Relaxed structures: Ti5AuIn4

Films of Ti5AuIn4 were cut with (110) or (101) faces. Each has the bulk's composition, and bare surfaces. Indices refer to the conventional cell of the ordered crystal (P4/mmm). The in-plane lattice was held at the bulk's, and all atoms relaxed.

The (110) surface of Ti5AuIn4 (P4/mmm), 8.3 Å film, relaxed in r2SCAN:
40
Lattice="20.9616 0 0 0 4.1972 0 0 0 19.2453" pbc="T T F"
In 2.14 0 6.328
In 6.43 0 6.282
In 14.532 0 6.282
In 18.821 0 6.328
Au 10.481 0 6.633
Ti 0 2.099 6.624
Ti 4.287 2.099 6.591
Ti 8.647 2.099 6.601
Ti 12.314 2.099 6.601
Ti 16.674 2.099 6.591
In 2.156 2.099 8.547
In 6.425 2.099 8.521
In 14.536 2.099 8.521
In 18.806 2.099 8.547
Ti 0 0 8.592
Ti 4.313 0 8.573
Ti 8.517 0 8.585
Ti 12.444 0 8.585
Ti 16.649 0 8.573
Au 10.481 2.099 8.628
Au 10.481 0 10.617
In 2.156 0 10.698
In 6.425 0 10.724
In 14.536 0 10.724
In 18.806 0 10.698
Ti 0 2.099 10.653
Ti 4.313 2.099 10.672
Ti 8.517 2.099 10.661
Ti 12.444 2.099 10.661
Ti 16.649 2.099 10.672
Ti 0 0 12.621
Ti 8.647 0 12.644
Ti 12.314 0 12.644
Au 10.481 2.099 12.613
Ti 4.287 0 12.654
Ti 16.674 0 12.654
In 2.14 2.099 12.917
In 18.821 2.099 12.917
In 6.43 2.099 12.963
In 14.532 2.099 12.963

The (110) surface of Ti5AuIn4 (P4/mmm), 8.3 Å film, relaxed in PBEsol:
40
Lattice="20.7386 0 0 0 4.1633 0 0 0 19.2453" pbc="T T F"
In 6.354 0 6.303
In 14.385 0 6.303
In 2.115 0 6.353
In 18.623 0 6.353
Ti 4.235 2.082 6.621
Ti 8.547 2.082 6.606
Ti 12.192 2.082 6.606
Ti 16.504 2.082 6.621
Au 10.369 0 6.672
Ti 0 2.082 6.655
In 6.36 2.082 8.526
In 14.379 2.082 8.526
Ti 0 0 8.607
Ti 4.267 0 8.589
Ti 8.426 0 8.592
Ti 12.312 0 8.592
Ti 16.471 0 8.589
In 2.132 2.082 8.561
Au 10.369 2.082 8.642
In 18.606 2.082 8.561
Au 10.369 0 10.604
Ti 0 2.082 10.638
In 2.132 0 10.685
In 6.36 0 10.719
In 14.379 0 10.719
In 18.606 0 10.685
Ti 4.267 2.082 10.657
Ti 8.426 2.082 10.653
Ti 12.312 2.082 10.653
Ti 16.471 2.082 10.657
Ti 0 0 12.59
Ti 4.235 0 12.624
Ti 8.547 0 12.639
Ti 12.192 0 12.639
Ti 16.504 0 12.624
Au 10.369 2.082 12.574
In 2.115 2.082 12.892
In 6.354 2.082 12.943
In 14.385 2.082 12.943
In 18.623 2.082 12.892

The (101) surface of Ti5AuIn4 (P4/mmm), 11.7 Å film, relaxed in r2SCAN:
40
Lattice="21.1706 0 0 0 2.9679 0 0 0 24.1298" pbc="T T F"
In 2.023 1.484 6.603
Ti 11.921 0 6.712
Ti 16.518 0 7.197
In 6.117 1.484 7.18
Au 9.873 1.484 7.685
Ti 21.026 0 7.85
In 14.127 1.484 7.874
Ti 3.874 0 8.413
In 18.594 1.484 8.554
Ti 7.899 0 8.978
Ti 11.734 0 9.291
In 1.621 1.484 9.632
Ti 16.125 0 9.789
In 5.673 1.484 10.234
Ti 20.401 0 10.629
Au 9.627 1.484 10.628
In 13.763 1.484 10.906
Ti 3.403 0 11.492
In 18.033 1.484 11.575
Ti 7.592 0 11.989
Ti 11.487 0 12.141
Ti 15.677 0 12.638
In 1.046 1.484 12.555
In 5.316 1.484 13.224
Ti 19.85 0 13.501
Au 9.453 1.484 13.502
In 13.407 1.484 13.896
Ti 2.954 0 14.34
In 17.458 1.484 14.498
Ti 7.345 0 14.839
Ti 11.18 0 15.152
In 0.485 1.484 15.576
Ti 15.205 0 15.717
Ti 19.224 0 16.28
In 4.952 1.484 16.255
Au 9.207 1.484 16.445
Ti 2.562 0 16.933
In 12.962 1.484 16.95
Ti 7.158 0 17.417
In 17.057 1.484 17.527

The (101) surface of Ti5AuIn4 (P4/mmm), 11.7 Å film, relaxed in PBEsol:
40
Lattice="20.9465 0 0 0 2.9439 0 0 0 24.1298" pbc="T T F"
In 2.039 1.472 6.662
Ti 11.779 0 6.751
Ti 16.35 0 7.233
In 6.047 1.472 7.214
Au 9.74 1.472 7.725
Ti 20.828 0 7.904
In 13.973 1.472 7.896
Ti 3.844 0 8.482
In 18.411 1.472 8.585
Ti 7.79 0 9.019
Ti 11.593 0 9.306
In 1.616 1.472 9.674
Ti 15.959 0 9.791
In 5.608 1.472 10.277
Ti 20.191 0 10.644
Au 9.509 1.472 10.644
In 13.618 1.472 10.89
Ti 3.371 0 11.522
In 17.844 1.472 11.566
Ti 7.509 0 12.006
Ti 11.369 0 12.123
Ti 15.506 0 12.607
In 1.034 1.472 12.564
In 5.259 1.472 13.24
Ti 19.633 0 13.485
Au 9.368 1.472 13.486
In 13.269 1.472 13.852
Ti 2.918 0 14.339
In 17.261 1.472 14.456
Ti 7.285 0 14.824
Ti 11.088 0 15.111
In 0.466 1.472 15.545
Ti 15.033 0 15.648
Ti 18.996 0 16.226
In 4.905 1.472 16.233
Au 9.138 1.472 16.404
Ti 2.527 0 16.896
In 12.831 1.472 16.916
Ti 7.098 0 17.379
In 16.839 1.472 17.468
